Monoclinic GeCO4 from first principles

This crystal was derived from SiCO4 (C2; itself made from SiO2 by substitution) by replacing Si by Ge.

PBE: plane-wave DFT (VASP), gave the structure
HSE06@PBE: hybrid DFT (GPAW), at the PBE geometry
MACE-MPA-0+D3(BJ): machine-learned potential, relaxed for itself

Computing times, on virtual CPUs of a shared server
Method | k-points | One run
PBE (VASP) | 5×5×4 | not given
mBJ (VASP) | 5×5×4 | not given
HSE06@PBE (GPAW) | 3×3×2 | 2 min on 2 CPUs
MACE-MPA-0+D3(BJ) | n/a | under 1 s on 1 CPU
One run is the wall time to compute the 12-atom cell from scratch, at fixed geometry with those k-points, plus any analysis of its bands, orbitals and charges, which differs between methods.

A machine-learned potential finds that this structure, once disturbed, distorts and gains at least 46 meV per atom. The formation energy's elemental references include diamond-cubic C.

Property | PBE | HSE06@PBE | MACE-MPA-0+D3(BJ)
Band gap (eV) | 2.52 | 4.44 | n/a
Formation energy (eV/atom) | −1.312 | n/a | −1.488
Volume per atom (Å³) | 14.47 | n/a | 14.33
Harmonic-mean electron mass (m_e) | 0.630 | n/a | n/a

In PBE the gap is direct; the valence edge is mainly O p; the conduction edge is mainly Ge s, O p and O s. Local-orbital LDA in the program CP2K disagrees on the volume per atom, giving 12.85 Å³.

At 0 K, MACE-MPA-0+D3(BJ) finds it unstable, with imaginary vibration at the zone centre (down to 35i cm⁻¹).

The crystal is monoclinic, C2 (No. 5), with a = 9.139 Å, b = 5.424 Å, c = 7.022 Å, β = 93.7°. Its sites are C 4c (0.129, 0.525, 0.008); O 4c (0.310, 0.077, 0.135), 4c (0.315, 0.352, 0.489), 4c (0.177, 0.600, 0.180), 2b (0, 0.414, 1/2), 2a (0, 0.385, 0); Ge 4c (0.335, 0.046, 0.568). Ge has 4 O at 1.75 to 1.81 Å; C has 3 O at 1.21 to 1.40 Å.